Relaxed structures: TiNbRu4Al2

One point defect at a time was put into TiNbRu4Al2: Al vacancy (site 1 of 2); Ti-on-Al antisite (site 2 of 2); Nb vacancy. The perfect cell has 32 atoms. Its lattice was held, and the atoms relaxed.

A neutral Al vacancy (site 1 of 2) in TiNbRu4Al2 (P4/mmm), 32-atom cell, relaxed in r2SCAN (VASP):
{"group": "I4/mmm", "cell": {"a": 8.632, "c": 12.216}, "sites": [["Al", "2b", 0, 0, 0.5], ["Al", "4c", 0, 0.5, 0], ["Al", "8f", 0.25, 0.25, 0.25], ["Nb", "4d", 0, 0.5, 0.25], ["Nb", "4e", 0, 0, 0.2464], ["Ru", "16n", 0, 0.2495, 0.376], ["Ru", "16n", 0, 0.2505, 0.1237], ["Ti", "8h", 0.2495, 0.2495, 0]]}

A neutral Al vacancy (site 1 of 2) in TiNbRu4Al2 (P4/mmm), 32-atom cell, relaxed in PBEsol (VASP):
{"group": "I4/mmm", "cell": {"a": 8.588, "c": 12.148}, "sites": [["Al", "2b", 0, 0, 0.5], ["Al", "4c", 0, 0.5, 0], ["Al", "8f", 0.25, 0.25, 0.25], ["Nb", "4d", 0, 0.5, 0.25], ["Nb", "4e", 0, 0, 0.2462], ["Ru", "16n", 0, 0.2494, 0.123], ["Ru", "16n", 0, 0.2496, 0.3761], ["Ti", "8h", 0.2488, 0.2488, 0]]}

A neutral Ti-on-Al antisite (site 2 of 2) in TiNbRu4Al2 (P4/mmm), 32-atom cell, relaxed in r2SCAN (VASP):
{"group": "I4/mmm", "cell": {"a": 8.632, "c": 12.216}, "sites": [["Al", "2a", 0, 0, 0], ["Al", "4c", 0, 0.5, 0], ["Al", "8f", 0.25, 0.25, 0.25], ["Nb", "8h", 0.2469, 0.2469, 0], ["Ru", "16n", 0, 0.2486, 0.3748], ["Ru", "16n", 0, 0.251, 0.1268], ["Ti", "2b", 0, 0, 0.5], ["Ti", "4d", 0, 0.5, 0.25], ["Ti", "4e", 0, 0, 0.2472]]}

A neutral Ti-on-Al antisite (site 2 of 2) in TiNbRu4Al2 (P4/mmm), 32-atom cell, relaxed in PBEsol (VASP):
{"group": "I4/mmm", "cell": {"a": 8.588, "c": 12.148}, "sites": [["Al", "2a", 0, 0, 0], ["Al", "4c", 0, 0.5, 0], ["Al", "8f", 0.25, 0.25, 0.25], ["Nb", "8h", 0.2471, 0.2471, 0], ["Ru", "16n", 0, 0.2483, 0.3749], ["Ru", "16n", 0, 0.2511, 0.1269], ["Ti", "2b", 0, 0, 0.5], ["Ti", "4d", 0, 0.5, 0.25], ["Ti", "4e", 0, 0, 0.2475]]}

A neutral Nb vacancy in TiNbRu4Al2 (P4/mmm), 32-atom cell, relaxed in r2SCAN (VASP):
{"group": "I4/mmm", "cell": {"a": 8.632, "c": 12.216}, "sites": [["Al", "4d", 0, 0.5, 0.25], ["Al", "4e", 0, 0, 0.2492], ["Al", "8h", 0.2482, 0.2482, 0], ["Nb", "2b", 0, 0, 0.5], ["Nb", "4c", 0, 0.5, 0], ["Ru", "16n", 0, 0.245, 0.1243], ["Ru", "16n", 0, 0.2488, 0.3746], ["Ti", "8f", 0.25, 0.25, 0.25]]}

A neutral Nb vacancy in TiNbRu4Al2 (P4/mmm), 32-atom cell, relaxed in PBEsol (VASP):
{"group": "I4/mmm", "cell": {"a": 8.588, "c": 12.148}, "sites": [["Al", "4d", 0, 0.5, 0.25], ["Al", "4e", 0, 0, 0.2488], ["Al", "8h", 0.2479, 0.2479, 0], ["Nb", "2b", 0, 0, 0.5], ["Nb", "4c", 0, 0.5, 0], ["Ru", "16n", 0, 0.2452, 0.1244], ["Ru", "16n", 0, 0.2488, 0.3745], ["Ti", "8f", 0.25, 0.25, 0.25]]}
